Relaxed structures: Ir2Co3Ag

Films of Ir2Co3Ag with (11-20) faces were cut to different thicknesses. Each has the bulk's composition, and bare surfaces. The in-plane lattice was held at the bulk's, and all atoms relaxed.

The (11-20) surface of Ir2Co3Ag (P3m1), 4.0 Å film, spin-polarized, relaxed in PBEsol:
18
Lattice="12.763 0 0 0 4.5911 0 0 0 15.6507" pbc="T T F"
Ag 3.159 0.73 6.366
Ir 11.6 0.675 6.553
Ir 5.551 3.921 6.614
Co 7.592 0.633 6.704
Co 0.881 3.94 6.739
Co 9.519 3.938 6.694
Co 0.88 1.556 7.825
Ir 5.513 1.634 7.825
Co 9.53 1.592 7.825
Co 7.624 2.922 7.825
Ir 11.596 2.94 7.825
Ag 3.117 3.002 7.825
Co 7.592 0.633 8.946
Co 0.881 3.94 8.912
Ir 5.551 3.921 9.036
Co 9.519 3.938 8.956
Ir 11.6 0.675 9.098
Ag 3.159 0.73 9.285

The (11-20) surface of Ir2Co3Ag (P3m1), 4.0 Å film, spin-polarized, relaxed in r2SCAN:
18
Lattice="12.9003 0 0 0 4.623 0 0 0 15.6507" pbc="T T F"
Ag 3.192 0.756 6.344
Ir 11.724 0.666 6.529
Ir 5.603 3.944 6.609
Co 7.669 0.63 6.672
Co 0.883 3.97 6.707
Co 9.629 3.973 6.684
Co 0.881 1.556 7.825
Ir 5.603 1.641 7.825
Co 9.644 1.557 7.825
Ag 3.154 3.049 7.825
Co 7.703 2.958 7.825
Ir 11.718 2.965 7.825
Co 0.883 3.97 8.944
Co 7.669 0.63 8.979
Ir 5.603 3.944 9.042
Co 9.629 3.973 8.967
Ir 11.724 0.666 9.122
Ag 3.192 0.756 9.307

The (11-20) surface of Ir2Co3Ag (P3m1), 5.3 Å film, spin-polarized, relaxed in PBEsol:
24
Lattice="12.763 0 0 0 4.5911 0 0 0 16.9761" pbc="T T F"
Ag 3.146 0.756 6.277
Ir 11.591 0.664 6.653
Ir 5.531 3.916 6.716
Co 7.612 0.599 6.837
Co 9.521 3.934 6.829
Co 0.919 3.986 6.817
Ir 5.496 1.604 7.632
Ag 3.12 3.03 7.741
Ir 11.643 2.958 7.691
Co 0.912 1.541 7.825
Co 9.525 1.602 7.806
Co 7.563 2.956 7.794
Ag 3.12 0.735 9.235
Co 7.563 0.66 9.182
Co 0.912 3.837 9.151
Co 9.525 3.897 9.17
Ir 11.643 0.662 9.286
Ir 5.496 3.9 9.344
Co 9.521 1.639 10.148
Co 7.612 2.895 10.14
Co 0.919 1.69 10.159
Ir 5.531 1.621 10.26
Ir 11.591 2.96 10.323
Ag 3.146 3.051 10.699

The (11-20) surface of Ir2Co3Ag (P3m1), 5.3 Å film, spin-polarized, relaxed in r2SCAN:
24
Lattice="12.9003 0 0 0 4.623 0 0 0 16.9761" pbc="T T F"
Ag 3.177 0.768 6.26
Ir 11.73 0.665 6.624
Ir 5.613 3.959 6.713
Co 7.685 0.631 6.801
Co 9.63 3.948 6.79
Co 0.919 3.981 6.76
Ir 5.546 1.636 7.634
Ir 11.754 2.977 7.698
Ag 3.146 3.063 7.728
Co 0.901 1.537 7.815
Co 9.631 1.581 7.799
Co 7.67 2.992 7.777
Co 7.67 0.681 9.199
Ag 3.146 0.751 9.248
Co 0.901 3.849 9.161
Co 9.631 3.892 9.177
Ir 11.754 0.666 9.278
Ir 5.546 3.947 9.342
Co 9.63 1.636 10.186
Co 0.919 1.669 10.216
Co 7.685 2.943 10.175
Ir 5.613 1.647 10.263
Ir 11.73 2.976 10.352
Ag 3.177 3.08 10.716

The (11-20) surface of Ir2Co3Ag (P3m1), 6.6 Å film, spin-polarized, relaxed in PBEsol:
30
Lattice="12.763 0 0 0 4.5911 0 0 0 18.3015" pbc="T T F"
Ag 3.202 0.741 6.258
Ir 11.58 0.705 6.602
Ir 5.586 3.88 6.615
Co 7.615 0.646 6.778
Co 9.516 3.94 6.789
Co 0.89 4.002 6.827
Ag 3.127 3.027 7.666
Co 0.891 1.571 7.848
Ir 5.527 1.561 7.773
Ir 11.606 2.986 7.784
Co 9.503 1.588 7.893
Co 7.593 2.962 7.874
Ag 3.101 0.742 9.151
Co 7.545 0.733 9.151
Ir 11.619 0.73 9.151
Co 0.879 3.796 9.151
Ir 5.514 3.813 9.151
Co 9.513 3.832 9.151
Co 9.503 1.588 10.408
Co 7.593 2.962 10.428
Co 0.891 1.571 10.454
Ir 5.527 1.561 10.529
Ir 11.606 2.986 10.517
Ag 3.127 3.027 10.635
Co 7.615 0.646 11.524
Co 9.516 3.94 11.512
Co 0.89 4.002 11.475
Ir 11.58 0.705 11.699
Ir 5.586 3.88 11.687
Ag 3.202 0.741 12.043

The (11-20) surface of Ir2Co3Ag (P3m1), 6.6 Å film, spin-polarized, relaxed in r2SCAN:
30
Lattice="12.9003 0 0 0 4.623 0 0 0 18.3015" pbc="T T F"
Ag 3.226 0.753 6.227
Ir 11.737 0.709 6.593
Ir 5.633 3.923 6.604
Co 7.662 0.684 6.75
Co 0.904 3.98 6.773
Co 9.632 3.952 6.778
Ag 3.166 3.053 7.654
Ir 5.597 1.593 7.757
Ir 11.725 3 7.771
Co 0.908 1.57 7.864
Co 9.598 1.565 7.854
Co 7.685 3.014 7.86
Ag 3.149 0.749 9.151
Ir 11.718 0.732 9.151
Co 7.627 0.75 9.151
Co 0.878 3.803 9.151
Ir 5.592 3.855 9.151
Co 9.595 3.866 9.151
Co 0.908 1.57 10.437
Co 9.598 1.565 10.448
Co 7.685 3.014 10.441
Ir 5.597 1.593 10.544
Ir 11.725 3 10.531
Ag 3.166 3.053 10.648
Co 0.904 3.98 11.528
Co 9.632 3.952 11.524
Co 7.662 0.684 11.551
Ir 11.737 0.709 11.709
Ir 5.633 3.923 11.698
Ag 3.226 0.753 12.074

The (11-20) surface of Ir2Co3Ag (P3m1), 8.0 Å film, spin-polarized, relaxed in PBEsol:
36
Lattice="12.763 0 0 0 4.5911 0 0 0 19.6268" pbc="T T F"
Ag 3.228 0.721 6.211
Ir 11.577 0.73 6.58
Ir 5.604 3.862 6.589
Co 7.611 0.642 6.818
Co 9.524 3.952 6.849
Co 0.893 4.023 6.878
Ag 3.133 3.008 7.602
Co 0.893 1.58 7.842
Ir 5.532 1.558 7.825
Ir 11.613 2.999 7.837
Co 9.502 1.587 7.895
Co 7.594 2.968 7.883
Ag 3.099 0.733 9.093
Ir 11.604 0.738 9.132
Ir 5.515 3.827 9.12
Co 7.565 0.729 9.204
Co 0.887 3.829 9.2
Co 9.492 3.832 9.219
Co 0.887 1.533 10.427
Co 9.492 1.537 10.408
Co 7.565 3.025 10.423
Ir 5.515 1.532 10.506
Ag 3.099 3.029 10.534
Ir 11.604 3.033 10.495
Co 7.594 0.673 11.744
Co 9.502 3.883 11.732
Ir 11.613 0.703 11.79
Co 0.893 3.875 11.785
Ir 5.532 3.854 11.802
Ag 3.133 0.712 12.025
Co 0.893 1.728 12.749
Co 9.524 1.656 12.778
Co 7.611 2.937 12.809
Ir 5.604 1.567 13.038
Ir 11.577 3.026 13.047
Ag 3.228 3.017 13.415

The (11-20) surface of Ir2Co3Ag (P3m1), 8.0 Å film, spin-polarized, relaxed in r2SCAN:
36
Lattice="12.9003 0 0 0 4.623 0 0 0 19.6268" pbc="T T F"
Ag 3.251 0.735 6.177
Ir 11.744 0.739 6.569
Ir 5.658 3.901 6.572
Co 7.66 0.692 6.774
Co 0.902 3.999 6.793
Co 9.643 3.979 6.816
Ag 3.172 3.035 7.588
Ir 5.597 1.577 7.814
Ir 11.734 3.023 7.816
Co 0.91 1.579 7.867
Co 9.6 1.576 7.863
Co 7.681 3.011 7.853
Ag 3.138 0.733 9.089
Ir 11.705 0.747 9.135
Ir 5.6 3.862 9.122
Co 7.661 0.744 9.202
Co 0.872 3.847 9.198
Co 9.576 3.829 9.201
Co 0.872 1.535 10.429
Co 9.576 1.518 10.425
Co 7.661 3.056 10.425
Ir 5.6 1.55 10.505
Ag 3.138 3.044 10.538
Ir 11.705 3.059 10.492
Co 7.681 0.699 11.774
Ir 11.734 0.711 11.811
Co 0.91 3.89 11.76
Ir 5.597 3.889 11.813
Co 9.6 3.888 11.764
Ag 3.172 0.724 12.039
Co 0.902 1.687 12.834
Co 9.643 1.668 12.811
Co 7.66 3.003 12.852
Ir 5.658 1.59 13.055
Ir 11.744 3.051 13.058
Ag 3.251 3.047 13.45
